Computed properties of MgNiGe2 (Cmcm)

MgNiGe2 was built from CaNiGe2 (Cmcm) by replacing Ca by Mg.

Our DFT code relaxed the cell in r2SCAN, with our DFT code's soft PAW datasets, plane waves to 500 eV, Gaussian smearing of 0.1 eV. A copy was also relaxed with the hybrid HSE06 (our DFT code), PBEsol (our DFT code) and the machine-learned potential MACE-MPA-0.

Computing times, on virtual CPUs of a shared AMD EPYC server
Method | k-points | One run
r2SCAN (our DFT code) | 10×9×9 | 2.2 min on 1 CPU
PBEsol (our DFT code) | 10×9×9 | 69 s on 1 CPU
r2SCAN+rVV10 (our DFT code) | 10×9×9 | 66 s on 1 CPU
HSE06 (our DFT code) | 8×7×7 | 51 s on 8 CPUs
MACE-MPA-0 | n/a | under 1 s on 1 CPU
PBEsol+DMFT (w2dynamics) | 10×10×10 | not given
One run is the wall time to compute the 8-atom cell from scratch, at fixed geometry with those k-points, plus any analysis of its bands, orbitals and charges, which differs between methods. DMFT's k-points and times are for primitive cells, which can have fewer atoms, and one run covers its bands and all the iterations of its loop.

A machine-learned potential finds that this structure, once disturbed, distorts and gains at least 17 meV per atom. The properties listed below are for a state with no moment on Ni. HSE06 tends to make a metal's bands too wide and its moments too large, so a GGA is often nearer to measurement. The density of states is a broadened average over interpolated bands, and can be 20% or more from the value at the Fermi level itself.

The crystal is orthorhombic (Cmcm). Its primitive cell in fractional coordinates:
a, b, c = 3.763, 3.834, 9.297 Å; α, β, γ = 78.1°, 90°, 90°
Mg 0.75 0.8877 0.2246
Mg 0.25 0.1123 0.7754
Ni 0.75 0.6673 0.6654
Ni 0.25 0.3327 0.3346
Ge 0.75 0.5415 0.9169
Ge 0.25 0.4585 0.0831
Ge 0.75 0.25 0.5
Ge 0.25 0.75 0.5

Formation energy (eV/atom): r2SCAN gives −0.156, HSE06 gives −0.200, PBEsol gives −0.227, MACE-MPA-0 gives −0.163
Volume per atom (Å³): r2SCAN gives 16.41, HSE06 gives 16.35, PBEsol gives 16.33, MACE-MPA-0 gives 17.14
Density of states at E_F (states/eV per atom): r2SCAN gives 0.30, HSE06 gives 0.22, PBEsol gives 0.33
Highest phonon at Γ (cm⁻¹): HSE06 gives 304, PBEsol gives 302, MACE-MPA-0 gives 265

It has no band gap in r2SCAN, and the states at the Fermi level are mainly Ge p and Ni d. It has none in HSE06 either. Dynamical mean-field theory (PBEsol+DMFT in w2dynamics; U = 8.5 eV and J = 0.93 eV on Ni d) describes the paramagnet at 600 K. Such results depend on U and J. The paramagnet is a Fermi liquid. It has a mass enhancement of 1.1 and no large unscreened d moment.

At 0 K, r2SCAN finds it unstable against strain, though PBEsol in the program VASP finds no imaginary vibration at the zone centre.